Na2Fe2Nb4O13 (C2/m)

The starting structure is that of K2Fe2Nb4O13 (C2/m), with K replaced by Na.

Method
VASP relaxed the atoms and the lattice in PBE+U, with PBE PAW potentials (O, Na_pv, Fe_pv, Nb_pv), a 520 eV cutoff, Gaussian smearing of 0.05 eV, U = 5.3 eV on Fe d and 6×6×3 k-points along the computed cell's own vectors. r2SCAN was run once at that geometry, with no U, from the same starting spins. The spins are collinear and spin–orbit coupling is left out, so no moment has an orbital part. An atom's moment is the part within a sphere round it, so the atoms' moments needn't add up to the cell's. In a test, such moments on V to Ni lay typically 0.2 to 0.4 μB from measured ordered moments. In a test, a search of spin orders like the one below ended with antiparallel spins for three in four known antiferromagnets, and with parallel ones for seven in eight ferromagnets.

Computing times, on virtual CPUs of a shared server
Method | k-points | Work | Runs | Total CPU time
PBE+U (VASP) | 6×6×3 | 1 cell of 21 atoms, relaxed | 6 | 7.3 h
r2SCAN (VASP) | 6×6×3 | 1 cell of 21 atoms, fixed geometry | 1 | 1.8 h
A total includes any relaxation, mostly from another method's geometry, and further runs for band edges, spin states, other properties or references, whose cells and meshes can differ.

The PBE+U formation energy is against the pure elements, each relaxed by the same method but with no U on Fe. It includes the fitted corrections of Wang et al. (2021) that the Materials Project uses: −0.687 eV for each O and −2.256 eV for each Fe. In a test on known compounds, such values lay typically 0.05 eV per atom from measured enthalpies, and over 0.18 in one case of ten. It doesn't show whether the crystal is stable against other compounds.

Results
Net spin moment of the 21-atom cell: PBE+U gives 0.00 μB, r2SCAN gives 0.00 μB
Formation energy: PBE+U gives −2.642 eV/atom
Volume: PBE+U gives 14.24 Å³ per atom

In PBE+U the state given has antiparallel spins that cancel, and a gap at the computed k-points. Its spins started with sizes of 5 μB on Fe. The crystal was first relaxed from a start with parallel spins, and one other pattern of signs was then tried at that geometry. That lay 1 meV per atom of Fe below the first state, so it was relaxed in its turn and is the one given. The first had parallel spins, with a net moment of 8.00 μB for this cell. So small a difference leaves the true order open. The relaxation kept the symmetry of the atoms and their starting spins. Any distortions of under 0.02 Å were then averaged out.

Structure
The crystal is monoclinic (C2/m). Its 21-atom cell in POSCAR format:
Na2Fe2Nb4O13
1.0
0 -3.8888 0
-8.0363 1.9444 -0.0454
1.6315 0 -9.5616
O Na Fe Nb
13 2 2 4
Direct
0.624 0.2481 0.6178
0.376 0.7519 0.3822
0 0 0.5
0.6976 0.3951 0.9383
0.3024 0.6049 0.0617
0.1638 0.3275 0.4177
0.8362 0.6725 0.5823
0.0577 0.1154 0.8116
0.7805 0.561 0.2545
0.2195 0.439 0.7455
0.9423 0.8846 0.1884
0.1261 0.2522 0.1108
0.8739 0.7478 0.8892
0.5451 0.0901 0.2168
0.4549 0.9099 0.7832
0.7652 0.5305 0.7344
0.2348 0.4695 0.2656
0.8421 0.6843 0.0665
0.8809 0.7617 0.4212
0.1579 0.3157 0.9335
0.1191 0.2383 0.5788

Spin moments in μB, in the same order of atoms:
PBE+U: 0.02 −0.02 0.00 0.02 −0.02 −0.01 0.01 0.00 −0.03 0.03 0.00 −0.02 0.02 0.00 0.00 3.74 −3.74 0.00 0.02 0.00 −0.02
r2SCAN: 0.03 −0.03 0.00 0.03 −0.03 −0.05 0.05 0.00 −0.07 0.07 0.00 −0.04 0.04 0.00 0.00 3.67 −3.67 −0.01 0.05 0.01 −0.05